Tetragonal Al4N2AsSb from first principles

Al4N2AsSb was modelled from In4P2AsSb (P-42m; itself made from In2PAs by substitution) by replacing In by Al, then replacing P by N.

r2SCAN: meta-GGA DFT (VASP), gave the structure
PBEsol: plane-wave DFT (VASP), relaxed for itself
PET-OMAD-S: machine-learned potential, relaxed for itself

Computing times, on virtual CPUs of a shared Intel Xeon server
Method | k-points | One run
r2SCAN (VASP) | 7×7×7 | 2.6 min on 1 CPU
PBEsol (VASP) | 7×7×7 | 59 s on 1 CPU
rSCAN (VASP) | 7×7×7 | 2.6 min on 1 CPU
PET-OMAD-S | n/a | under 1 s on 1 CPU
One run is the wall time to compute the 8-atom cell from scratch, at fixed geometry with those k-points, plus any analysis of its bands, orbitals and charges, which differs between methods.

r2SCAN: This metal's shear constants change too much with the k-mesh or smearing to give. The density of states is a broadened average over interpolated bands, and can be 20% or more from the value at the Fermi level itself.

The crystal is tetragonal (P-42m). Its primitive cell in fractional coordinates:
a, b, c = 4.784, 4.784, 5.796 Å; α, β, γ = 90°, 90°, 90°
N 0 0.5 0.5
N 0.5 0 0.5
As 0.5 0.5 0
Al 0.7135 0.7135 0.3496
Al 0.2865 0.7135 0.6504
Al 0.2865 0.2865 0.3496
Al 0.7135 0.2865 0.6504
Sb 0 0 0

Property | r2SCAN | PBEsol | PET-OMAD-S
Formation energy (eV/atom) | −0.572 | −0.483 | −0.469
Volume per atom (Å³) | 16.58 | 16.62 | 16.53
Bulk modulus (GPa) | 107 | 101 | 101
Density of states at E_F (states/eV per atom) | 0.23 | 0.27 | n/a
Highest phonon at Γ (cm⁻¹) | n/a | 677 | 662

It has no band gap in r2SCAN.

At 0 K, PBEsol finds no imaginary vibration at the zone centre, though PET-OMAD-S finds it unstable, with imaginary vibration in a supercell of 64 atoms (down to 48i cm⁻¹).